Relaxed structures: CaMg7Si4

In CaMg7Si4, every Si atom was replaced by Ge or Sn. Each began in the structure of CaMg7Si4, and the atoms and the lattice relaxed within its symmetry.

CaMg7Ge4 (P-43m), held on the lattice of CaMg7Si4, relaxed in PBE (VASP):
{"group": "P-43m", "cell": {"a": 6.467}, "sites": [["Ca", "1a", 0, 0, 0], ["Ge", "4e", 0.2554, 0.2554, 0.7446], ["Mg", "1b", 0.5, 0.5, 0.5], ["Mg", "3c", 0, 0.5, 0.5], ["Mg", "3d", 0, 0, 0.5]]}
